Relaxed structures: Sb2S3

The amount of P in Sb2S3 was varied, by putting it in place of one S atom (2-fold site) in cells of 40 and 20 atoms. In each cell the atoms and the lattice relaxed.

P substituting for S (2-fold site) in Sb2S3 (Pnma), 4.17% P, spin-polarized, relaxed in PBE+D3(BJ) (VASP):
40
Lattice="0 -7.6689 0 11.1867 0 -0.0402 -0.0388 3.8345 10.8797" pbc="T T T"
Sb 1.723 -4.793 0.376
Sb 1.721 -0.959 0.385
P 7.06 -4.793 0.51
S 7.009 -0.959 0.612
S 10.61 -4.793 1.344
S 10.609 -0.959 1.345
Sb 5.8 -6.693 1.776
Sb 5.8 -2.893 1.776
S 2.351 -6.708 2.121
S 2.351 -2.878 2.121
S 7.932 -2.901 3.293
S 7.932 0.984 3.293
Sb 0.216 -2.877 3.562
Sb 0.216 0.96 3.562
S 5.004 -4.793 4.072
S 4.985 -0.959 4.094
S 1.384 -4.793 4.817
S 1.391 -0.959 4.815
Sb 7.315 -4.793 5.017
Sb 7.281 -0.959 5.038
Sb 3.862 -2.867 5.796
Sb 3.862 0.95 5.796
S 9.78 -2.873 6.03
S 9.78 0.955 6.03
S 6.141 -2.857 6.872
S 6.141 0.94 6.872
Sb 10.928 -4.793 7.3
Sb 10.955 -0.959 7.298
S 3.207 -4.793 7.55
S 3.196 -0.959 7.555
S 8.808 -0.959 8.713
S 8.782 2.876 8.72
Sb 5.328 2.876 8.944
Sb 5.324 -0.959 8.99
S 0.529 -2.873 9.493
S 0.529 0.956 9.493
S 4.148 -2.878 10.24
S 4.148 0.961 10.24
Sb 9.411 -2.868 10.465
Sb 9.411 0.951 10.465

P substituting for S (2-fold site) in Sb2S3 (Pnma), 8.33% P, relaxed in PBE+D3(BJ) (VASP):
20
Lattice="0 3.8346 0 -0.0383 0 10.6945 11.285 0 -0.0402" pbc="T T T"
Sb 1.722 2.876 0.368
P 7.115 2.876 0.451
S 10.71 2.876 1.355
Sb 5.807 0.959 1.633
S 2.372 0.959 2.091
S 7.986 0.959 3.188
Sb 0.227 0.959 3.531
S 5.043 2.876 4.019
S 1.429 2.876 4.769
Sb 7.356 2.876 4.901
Sb 3.914 0.959 5.721
S 9.869 0.959 5.914
S 6.222 0.959 6.838
Sb 11.04 2.876 7.182
S 3.23 2.876 7.449
S 8.874 2.876 8.579
Sb 5.405 2.876 8.841
S 0.514 0.959 9.326
S 4.16 0.959 10.056
Sb 9.472 0.959 10.329
